Relaxed structures: HgF2

In HgF2, every Hg atom was replaced by Sr, Cd or Pb. Each began in the structure of HgF2, and the atoms and the lattice relaxed within its symmetry.

HgF2 (Fm-3m), relaxed in r2SCAN+rVV10 (VASP):
{"group": "Fm-3m", "cell": {"a": 5.541}, "sites": [["F", "8c", 0.25, 0.25, 0.25], ["Hg", "4a", 0, 0, 0]]}

CdF2 (Fm-3m), relaxed in r2SCAN+rVV10 (VASP):
{"group": "Fm-3m", "cell": {"a": 5.383}, "sites": [["Cd", "4a", 0, 0, 0], ["F", "8c", 0.25, 0.25, 0.25]]}

PbF2 (Fm-3m), relaxed in r2SCAN+rVV10 (VASP):
{"group": "Fm-3m", "cell": {"a": 5.894}, "sites": [["F", "8c", 0.25, 0.25, 0.25], ["Pb", "4a", 0, 0, 0]]}

PbF2 (Fm-3m), relaxed in optB88-vdW (SIESTA):
{"group": "Fm-3m", "cell": {"a": 5.988}, "sites": [["F", "8c", 0.25, 0.25, 0.25], ["Pb", "4a", 0, 0, 0]]}

CdF2 (Fm-3m), held on the lattice of HgF2, relaxed in PBEsol (Quantum ESPRESSO):
{"group": "Fm-3m", "cell": {"a": 5.546}, "sites": [["Cd", "4a", 0, 0, 0], ["F", "8c", 0.25, 0.25, 0.25]]}

CdF2 (Fm-3m), held on the lattice of HgF2, relaxed in r2SCAN+rVV10 (VASP):
{"group": "Fm-3m", "cell": {"a": 5.541}, "sites": [["Cd", "4a", 0, 0, 0], ["F", "8c", 0.25, 0.25, 0.25]]}

CdF2 (Fm-3m), held on the lattice of HgF2, relaxed in optB88-vdW (SIESTA):
{"group": "Fm-3m", "cell": {"a": 5.612}, "sites": [["Cd", "4a", 0, 0, 0], ["F", "8c", 0.25, 0.25, 0.25]]}
